Relaxed structures: PbO2

In PbO2, every Pb atom was replaced by Ti or Sn. Each began in the structure of PbO2, and the atoms and the lattice relaxed within its symmetry.

PbO2 (Pbcn), relaxed in PBEsol (Quantum ESPRESSO):
{"group": "Pbcn", "cell": {"a": 5.084, "b": 5.93, "c": 5.484}, "sites": [["O", "8d", 0.2357, 0.4105, 0.9321], ["Pb", "4c", 0, 0.3167, 0.25]]}

PbO2 (Pbcn), relaxed in optB88-vdW (VASP):
{"group": "Pbcn", "cell": {"a": 5.122, "b": 5.996, "c": 5.542}, "sites": [["O", "8d", 0.2358, 0.41, 0.9317], ["Pb", "4c", 0, 0.3168, 0.25]]}

SnO2 (Pbcn), relaxed in optB88-vdW (VASP):
{"group": "Pbcn", "cell": {"a": 4.773, "b": 5.81, "c": 5.3}, "sites": [["O", "8d", 0.2312, 0.3944, 0.9222], ["Sn", "4c", 0, 0.3337, 0.25]]}

SnO2 (Pbcn), held on the lattice of PbO2, relaxed in PBEsol (Quantum ESPRESSO):
{"group": "Pbcn", "cell": {"a": 5.084, "b": 5.93, "c": 5.485}, "sites": [["O", "8d", 0.2196, 0.3857, 0.9206], ["Sn", "4c", 0, 0.3398, 0.25]]}

SnO2 (Pbcn), held on the lattice of PbO2, relaxed in LDA (SIESTA) (doubtful: it relaxed to a cell whose proportions differ from the given one's by over 8%):
{"group": "Pbcn", "cell": {"a": 5.257, "b": 5.591, "c": 5.338}, "sites": [["O", "8d", 0.221, 0.3968, 0.9249], ["Sn", "4c", 0, 0.322, 0.25]]}
